Relaxed structures: ZnSnAs2

A uniaxial stress strained ZnSnAs2 along [001]. Positive strain is tensile. The atoms and the rest of the lattice relaxed, so that the only stress is the imposed one.

ZnSnAs2 (I-42d), relaxed in PBEsol+U (VASP):
{"group": "I-42d", "cell": {"a": 5.82, "c": 11.716}, "sites": [["As", "8d", 0.2215, 0.75, 0.125], ["Sn", "4b", 0, 0, 0.5], ["Zn", "4a", 0, 0, 0]]}

ZnSnAs2 (I-42d), relaxed in vdW-DF2 (VASP):
{"group": "I-42d", "cell": {"a": 6.127, "c": 12.314}, "sites": [["As", "8d", 0.2268, 0.75, 0.125], ["Sn", "4b", 0, 0, 0.5], ["Zn", "4a", 0, 0, 0]]}

ZnSnAs2 (I-42d), -0.8% uniaxial strain along [001], relaxed in HSE06 (our DFT code):
{"group": "I-42d", "cell": {"a": 5.9, "c": 11.698}, "sites": [["As", "8d", 0.2306, 0.75, 0.125], ["Sn", "4b", 0, 0, 0.5], ["Zn", "4a", 0, 0, 0]]}

ZnSnAs2 (I-42d), -0.8% uniaxial strain along [001], relaxed in PBEsol (our DFT code):
{"group": "I-42d", "cell": {"a": 5.856, "c": 11.645}, "sites": [["As", "8d", 0.2244, 0.75, 0.125], ["Sn", "4b", 0, 0, 0.5], ["Zn", "4a", 0, 0, 0]]}

ZnSnAs2 (I-42d), -0.8% uniaxial strain along [001], relaxed in r2SCAN (our DFT code):
{"group": "I-42d", "cell": {"a": 5.879, "c": 11.676}, "sites": [["As", "8d", 0.227, 0.75, 0.125], ["Sn", "4b", 0, 0, 0.5], ["Zn", "4a", 0, 0, 0]]}

ZnSnAs2 (I-42d), -0.8% uniaxial strain along [001], relaxed in PBEsol+U (VASP):
{"group": "I-42d", "cell": {"a": 5.836, "c": 11.623}, "sites": [["As", "8d", 0.2217, 0.75, 0.125], ["Sn", "4b", 0, 0, 0.5], ["Zn", "4a", 0, 0, 0]]}

ZnSnAs2 (I-42d), -0.8% uniaxial strain along [001], relaxed in vdW-DF2 (VASP):
{"group": "I-42d", "cell": {"a": 6.143, "c": 12.216}, "sites": [["As", "8d", 0.227, 0.75, 0.125], ["Sn", "4b", 0, 0, 0.5], ["Zn", "4a", 0, 0, 0]]}

ZnSnAs2 (I-42d), -1.6% uniaxial strain along [001], relaxed in HSE06 (our DFT code):
{"group": "I-42d", "cell": {"a": 5.916, "c": 11.604}, "sites": [["As", "8d", 0.2308, 0.75, 0.125], ["Sn", "4b", 0, 0, 0.5], ["Zn", "4a", 0, 0, 0]]}

ZnSnAs2 (I-42d), -1.6% uniaxial strain along [001], relaxed in PBEsol (our DFT code):
{"group": "I-42d", "cell": {"a": 5.873, "c": 11.551}, "sites": [["As", "8d", 0.2247, 0.75, 0.125], ["Sn", "4b", 0, 0, 0.5], ["Zn", "4a", 0, 0, 0]]}

ZnSnAs2 (I-42d), -1.6% uniaxial strain along [001], relaxed in r2SCAN (our DFT code):
{"group": "I-42d", "cell": {"a": 5.895, "c": 11.581}, "sites": [["As", "8d", 0.2272, 0.75, 0.125], ["Sn", "4b", 0, 0, 0.5], ["Zn", "4a", 0, 0, 0]]}

ZnSnAs2 (I-42d), -1.6% uniaxial strain along [001], relaxed in PBEsol+U (VASP):
{"group": "I-42d", "cell": {"a": 5.852, "c": 11.529}, "sites": [["As", "8d", 0.222, 0.75, 0.125], ["Sn", "4b", 0, 0, 0.5], ["Zn", "4a", 0, 0, 0]]}

ZnSnAs2 (I-42d), -1.6% uniaxial strain along [001], relaxed in vdW-DF2 (VASP):
{"group": "I-42d", "cell": {"a": 6.159, "c": 12.118}, "sites": [["As", "8d", 0.2273, 0.75, 0.125], ["Sn", "4b", 0, 0, 0.5], ["Zn", "4a", 0, 0, 0]]}

ZnSnAs2 (I-42d), -2.4% uniaxial strain along [001], relaxed in HSE06 (our DFT code):
{"group": "I-42d", "cell": {"a": 5.932, "c": 11.509}, "sites": [["As", "8d", 0.231, 0.75, 0.125], ["Sn", "4b", 0, 0, 0.5], ["Zn", "4a", 0, 0, 0]]}

ZnSnAs2 (I-42d), -2.4% uniaxial strain along [001], relaxed in PBEsol (our DFT code):
{"group": "I-42d", "cell": {"a": 5.889, "c": 11.457}, "sites": [["As", "8d", 0.2249, 0.75, 0.125], ["Sn", "4b", 0, 0, 0.5], ["Zn", "4a", 0, 0, 0]]}

ZnSnAs2 (I-42d), -2.4% uniaxial strain along [001], relaxed in r2SCAN (our DFT code):
{"group": "I-42d", "cell": {"a": 5.912, "c": 11.487}, "sites": [["As", "8d", 0.2274, 0.75, 0.125], ["Sn", "4b", 0, 0, 0.5], ["Zn", "4a", 0, 0, 0]]}

ZnSnAs2 (I-42d), -2.4% uniaxial strain along [001], relaxed in PBEsol+U (VASP):
{"group": "I-42d", "cell": {"a": 5.869, "c": 11.435}, "sites": [["As", "8d", 0.2222, 0.75, 0.125], ["Sn", "4b", 0, 0, 0.5], ["Zn", "4a", 0, 0, 0]]}

ZnSnAs2 (I-42d), -2.4% uniaxial strain along [001], relaxed in vdW-DF2 (VASP):
{"group": "I-42d", "cell": {"a": 6.175, "c": 12.019}, "sites": [["As", "8d", 0.2275, 0.75, 0.125], ["Sn", "4b", 0, 0, 0.5], ["Zn", "4a", 0, 0, 0]]}

ZnSnAs2 (I-42d), -2.4% uniaxial strain along [001], other dimensions held, relaxed in HSE06 (our DFT code):
{"group": "I-42d", "cell": {"a": 5.884, "c": 11.509}, "sites": [["As", "8d", 0.2301, 0.75, 0.125], ["Sn", "4b", 0, 0, 0.5], ["Zn", "4a", 0, 0, 0]]}

ZnSnAs2 (I-42d), -2.4% uniaxial strain along [001], other dimensions held, relaxed in PBEsol (our DFT code):
{"group": "I-42d", "cell": {"a": 5.839, "c": 11.457}, "sites": [["As", "8d", 0.2241, 0.75, 0.125], ["Sn", "4b", 0, 0, 0.5], ["Zn", "4a", 0, 0, 0]]}

ZnSnAs2 (I-42d), -2.4% uniaxial strain along [001], other dimensions held, relaxed in r2SCAN (our DFT code):
{"group": "I-42d", "cell": {"a": 5.864, "c": 11.487}, "sites": [["As", "8d", 0.2266, 0.75, 0.125], ["Sn", "4b", 0, 0, 0.5], ["Zn", "4a", 0, 0, 0]]}

ZnSnAs2 (I-42d), -2.4% uniaxial strain along [001], other dimensions held, relaxed in PBEsol+U (VASP):
{"group": "I-42d", "cell": {"a": 5.82, "c": 11.435}, "sites": [["As", "8d", 0.2213, 0.75, 0.125], ["Sn", "4b", 0, 0, 0.5], ["Zn", "4a", 0, 0, 0]]}

ZnSnAs2 (I-42d), -2.4% uniaxial strain along [001], other dimensions held, relaxed in vdW-DF2 (VASP):
{"group": "I-42d", "cell": {"a": 6.127, "c": 12.019}, "sites": [["As", "8d", 0.2268, 0.75, 0.125], ["Sn", "4b", 0, 0, 0.5], ["Zn", "4a", 0, 0, 0]]}
